Relaxed structures: Mg2Ge

The amount of S in Mg2Ge was varied, by putting it in place of one Ge atom in cells of 48, 24 and 12 atoms. In each cell the atoms and the lattice relaxed.

Mg2Ge (Fm-3m), relaxed in WC (ABINIT):
{"group": "Fm-3m", "cell": {"a": 6.369}, "sites": [["Ge", "4a", 0, 0, 0], ["Mg", "8c", 0.25, 0.25, 0.25]]}

Mg2Ge (Fm-3m), relaxed in vdW-DF3-opt1 (Quantum ESPRESSO):
{"group": "Fm-3m", "cell": {"a": 6.343}, "sites": [["Ge", "4a", 0, 0, 0], ["Mg", "8c", 0.25, 0.25, 0.25]]}

S substituting for Ge in Mg2Ge (Fm-3m), 6.25% S, relaxed in r2SCAN (our DFT code):
{"group": "Im-3m", "cell": {"a": 12.718}, "sites": [["Ge", "6b", 0, 0, 0.5], ["Ge", "24h", 0, 0.2489, 0.2489], ["Mg", "16f", 0.1292, 0.1292, 0.1292], ["Mg", "48k", 0.1245, 0.375, 0.375], ["S", "2a", 0, 0, 0]]}

S substituting for Ge in Mg2Ge (Fm-3m), 6.25% S, relaxed in PBEsol (our DFT code):
{"group": "Im-3m", "cell": {"a": 12.716}, "sites": [["Ge", "6b", 0, 0, 0.5], ["Ge", "24h", 0, 0.249, 0.249], ["Mg", "16f", 0.1284, 0.1284, 0.1284], ["Mg", "48k", 0.1247, 0.3749, 0.3749], ["S", "2a", 0, 0, 0]]}

S substituting for Ge in Mg2Ge (Fm-3m), 6.25% S, relaxed in HSE06 (our DFT code):
{"group": "Im-3m", "cell": {"a": 12.748}, "sites": [["Ge", "6b", 0, 0, 0.5], ["Ge", "24h", 0, 0.249, 0.249], ["Mg", "16f", 0.1286, 0.1286, 0.1286], ["Mg", "48k", 0.1245, 0.3751, 0.3751], ["S", "2a", 0, 0, 0]]}

S substituting for Ge in Mg2Ge (Fm-3m), 12.5% S, spin-polarized, relaxed in r2SCAN (our DFT code):
{"group": "Fm-3m", "cell": {"a": 12.715}, "sites": [["Ge", "4b", 0, 0, 0.5], ["Ge", "24d", 0, 0.25, 0.25], ["Mg", "32f", 0.1239, 0.1239, 0.3761], ["Mg", "32f", 0.1289, 0.1289, 0.1289], ["S", "4a", 0, 0, 0]]}

S substituting for Ge in Mg2Ge (Fm-3m), 12.5% S, spin-polarized, relaxed in PBEsol (our DFT code):
{"group": "Fm-3m", "cell": {"a": 12.708}, "sites": [["Ge", "4b", 0, 0, 0.5], ["Ge", "24d", 0, 0.25, 0.25], ["Mg", "32f", 0.124, 0.124, 0.376], ["Mg", "32f", 0.1285, 0.1285, 0.1285], ["S", "4a", 0, 0, 0]]}

S substituting for Ge in Mg2Ge (Fm-3m), 25% S, relaxed in r2SCAN (our DFT code):
{"group": "Pm-3m", "cell": {"a": 6.377}, "sites": [["Ge", "3c", 0, 0.5, 0.5], ["Mg", "8g", 0.2542, 0.2542, 0.2542], ["S", "1a", 0, 0, 0]]}

S substituting for Ge in Mg2Ge (Fm-3m), 25% S, relaxed in PBEsol (our DFT code):
{"group": "Pm-3m", "cell": {"a": 6.369}, "sites": [["Ge", "3c", 0, 0.5, 0.5], ["Mg", "8g", 0.2535, 0.2535, 0.2535], ["S", "1a", 0, 0, 0]]}

S substituting for Ge in Mg2Ge (Fm-3m), 25% S, relaxed in vdW-DF3-opt1 (Quantum ESPRESSO):
{"group": "Pm-3m", "cell": {"a": 6.356}, "sites": [["Ge", "3c", 0, 0.5, 0.5], ["Mg", "8g", 0.2538, 0.2538, 0.2538], ["S", "1a", 0, 0, 0]]}

S substituting for Ge in Mg2Ge (Fm-3m), 25% S, relaxed in LDA (GPAW):
{"group": "Pm-3m", "cell": {"a": 6.294}, "sites": [["Ge", "3c", 0, 0.5, 0.5], ["Mg", "8g", 0.2535, 0.2535, 0.2535], ["S", "1a", 0, 0, 0]]}

S substituting for Ge in Mg2Ge (Fm-3m), 25% S, relaxed in r2SCAN+D3(BJ) (GPAW):
{"group": "Pm-3m", "cell": {"a": 6.339}, "sites": [["Ge", "3c", 0, 0.5, 0.5], ["Mg", "8g", 0.254, 0.254, 0.254], ["S", "1a", 0, 0, 0]]}

S substituting for Ge in Mg2Ge (Fm-3m), 25% S, relaxed in HSE06 (our DFT code):
{"group": "Pm-3m", "cell": {"a": 6.391}, "sites": [["Ge", "3c", 0, 0.5, 0.5], ["Mg", "8g", 0.2539, 0.2539, 0.2539], ["S", "1a", 0, 0, 0]]}
